Relaxed structures: MgMnPd6

In MgMnPd6, every Mn atom was replaced by Fe or Re. Each began in the structure of MgMnPd6, and the atoms and the lattice relaxed within its symmetry.

MgMnPd6 (I4mm), spin-polarized, relaxed in r2SCAN (VASP):
{"group": "I4mm", "cell": {"a": 3.921, "c": 15.699}, "sites": [["Mg", "2a", 0, 0, 0.9999], ["Mn", "2a", 0, 0, 0.7523], ["Pd", "2a", 0, 0, 0.2504], ["Pd", "2a", 0, 0, 0.5011], ["Pd", "4b", 0, 0.5, 0.1272], ["Pd", "4b", 0, 0.5, 0.3745]]}

MgFePd6 (I4mm), spin-polarized, relaxed in PBEsol (VASP):
{"group": "I4mm", "cell": {"a": 3.876, "c": 15.387}, "sites": [["Fe", "2a", 0, 0, 0.7516], ["Mg", "2a", 0, 0, 0.0005], ["Pd", "2a", 0, 0, 0.2508], ["Pd", "2a", 0, 0, 0.5012], ["Pd", "4b", 0, 0.5, 0.1302], ["Pd", "4b", 0, 0.5, 0.3714]]}

MgRePd6 (I4mm), relaxed in PBEsol (VASP):
{"group": "I4mm", "cell": {"a": 3.874, "c": 15.616}, "sites": [["Mg", "2a", 0, 0, 0.0044], ["Pd", "2a", 0, 0, 0.2515], ["Pd", "2a", 0, 0, 0.4987], ["Pd", "4b", 0, 0.5, 0.1313], ["Pd", "4b", 0, 0.5, 0.3704], ["Re", "2a", 0, 0, 0.7491]]}
